Monoclinic WTiRu2O8 from first principles

The starting structure is that of RuO2 (P4_2/mnm), with 1/4 of the Ru replaced by Ti and 1/4 of the Ru replaced by W in one ordered arrangement.

Method
Structure relaxed by r2SCAN in the program VASP. Relaxed separately: PBEsol (VASP) and the machine-learned potential PET-MAD-S 1.6.

Computing times, on virtual CPUs of a shared server
Method | k-points | One run
r2SCAN (VASP) | 7×12×4 | not given
r2SCAN (GPAW) | 7×12×4 | 9.5 min on 8 CPUs
PBEsol (VASP) | 7×12×4 | not given
PET-MAD-S 1.6 | n/a | under 1 s on 1 CPU
One run is the wall time to compute the 12-atom cell from scratch, at fixed geometry with those k-points, plus any analysis of its bands, orbitals and charges, which differs between methods.

The density of states is a broadened average over interpolated bands, and can be 20% or more from the value at the Fermi level itself. The k-mesh alone can make changes of about 3% in the density of states, so its trend here is hardly resolved.

Structure
{"space_group": "P2/m (No. 10)", "abc_angstrom": [4.751, 2.863, 9.486], "angles": [90, 90.39, 90], "sites": [["O", "2n", 0.2138, 0.5, 0.602], ["O", "2n", 0.1871, 0.5, 0.0994], ["O", "2m", 0.2749, 0, 0.3549], ["O", "2m", 0.6936, 0, 0.1431], ["Ti", "1a", 0, 0, 0], ["Ru", "2n", 0.4939, 0.5, 0.2422], ["W", "1c", 0, 0, 0.5]]}

Stability
At 0 K, PET-MAD-S 1.6 finds it unstable, with imaginary vibration in a supercell of 48 atoms (down to 217i cm⁻¹).

Properties
Property | r2SCAN | PBEsol | PET-MAD-S 1.6
Formation energy (eV/atom) | n/a | −1.845 | n/a
Volume per atom (Å³) | 10.75 | 10.59 | 10.72
Bulk modulus (GPa) | n/a | n/a | 222
Density of states within 0.4 eV of E_F (states/eV per atom) | 0.52 | 0.52 | n/a

It has no band gap in r2SCAN, and the states at the Fermi level are mainly Ru d.